Relaxed structures: AgBiSF2

In AgBiSF2, a fraction x of the S atoms was replaced by Se. Every composition used one cell of 10 atoms with 2 of these sites, and the atoms and the lattice relaxed.

AgBiSF2 (Cmcm), relaxed in PBE0+SOC (our DFT code):
{"group": "Cmcm", "cell": {"a": 3.859, "b": 14.406, "c": 7.259}, "sites": [["Ag", "4a", 0, 0, 0], ["Bi", "4c", 0, 0.2661, 0.25], ["F", "8f", 0, 0.3074, 0.5596], ["S", "4c", 0, 0.1039, 0.75]]}

AgBiSF2 (Cmcm), relaxed in LDA (CP2K) (doubtful: it relaxed to a cell whose proportions differ from the given one's by over 8%):
{"group": "Cmcm", "cell": {"a": 3.795, "b": 13.353, "c": 7.295}, "sites": [["Ag", "4a", 0, 0, 0], ["Bi", "4c", 0, 0.2547, 0.75], ["F", "8f", 0, 0.3124, 0.0594], ["S", "4c", 0, 0.104, 0.25]]}

Ag2Bi2SeSF4 (Amm2), relaxed in PBEsol (our DFT code):
{"group": "Amm2", "cell": {"a": 7.209, "b": 3.855, "c": 14.641}, "sites": [["Ag", "4c", 0.2582, 0, 0.0036], ["Bi", "2a", 0, 0, 0.2582], ["Bi", "2b", 0.5, 0, 0.7375], ["F", "4c", 0.186, 0, 0.6938], ["F", "4c", 0.3142, 0, 0.3021], ["S", "2b", 0.5, 0, 0.1072], ["Se", "2a", 0, 0, 0.898]]}

Ag2Bi2SeSF4 (Amm2), relaxed in r2SCAN (our DFT code):
{"group": "Amm2", "cell": {"a": 7.24, "b": 3.884, "c": 14.728}, "sites": [["Ag", "4c", 0.2578, 0, 0.0037], ["Bi", "2a", 0, 0, 0.2583], ["Bi", "2b", 0.5, 0, 0.7375], ["F", "4c", 0.1877, 0, 0.6941], ["F", "4c", 0.3125, 0, 0.3017], ["S", "2b", 0.5, 0, 0.1087], ["Se", "2a", 0, 0, 0.8966]]}

Ag2Bi2SeSF4 (Amm2), relaxed in PBE0+SOC (our DFT code):
{"group": "Amm2", "cell": {"a": 7.249, "b": 3.906, "c": 14.941}, "sites": [["Ag", "4c", 0.2573, 0, 0.0038], ["Bi", "2a", 0, 0, 0.2627], ["Bi", "2b", 0.5, 0, 0.7333], ["F", "4c", 0.1899, 0, 0.6939], ["F", "4c", 0.3109, 0, 0.3017], ["S", "2b", 0.5, 0, 0.1085], ["Se", "2a", 0, 0, 0.8967]]}

Ag2Bi2SeSF4 (Amm2), relaxed in LDA (CP2K) (doubtful: it relaxed to a cell whose proportions differ from the given one's by over 8%):
{"group": "Amm2", "cell": {"a": 7.262, "b": 3.839, "c": 13.991}, "sites": [["Ag", "4c", 0.2419, 0, 0.0036], ["Bi", "2a", 0, 0, 0.7433], ["Bi", "2b", 0.5, 0, 0.2527], ["F", "4c", 0.1886, 0, 0.3057], ["F", "4c", 0.3106, 0, 0.6902], ["S", "2a", 0, 0, 0.1089], ["Se", "2b", 0.5, 0, 0.8961]]}

AgBiSeF2 (Cmcm), unstable to distortion according to a learned potential, relaxed in PBEsol (our DFT code):
{"group": "Cmcm", "cell": {"a": 3.9, "b": 15.213, "c": 7.192}, "sites": [["Ag", "4a", 0, 0, 0], ["Bi", "4c", 0, 0.2595, 0.25], ["F", "8f", 0, 0.3006, 0.5651], ["Se", "4c", 0, 0.1067, 0.75]]}

AgBiSeF2 (Cmcm), unstable to distortion according to a learned potential, relaxed in r2SCAN (our DFT code):
{"group": "Cmcm", "cell": {"a": 3.931, "b": 15.319, "c": 7.216}, "sites": [["Ag", "4a", 0, 0, 0], ["Bi", "4c", 0, 0.2597, 0.25], ["F", "8f", 0, 0.3001, 0.5637], ["Se", "4c", 0, 0.1079, 0.75]]}

AgBiSeF2 (Cmcm), unstable to distortion according to a learned potential, relaxed in PBE0+SOC (our DFT code):
{"group": "Cmcm", "cell": {"a": 3.955, "b": 15.481, "c": 7.236}, "sites": [["Ag", "4a", 0, 0, 0], ["Bi", "4c", 0, 0.2636, 0.25], ["F", "8f", 0, 0.3005, 0.5615], ["Se", "4c", 0, 0.1077, 0.75]]}
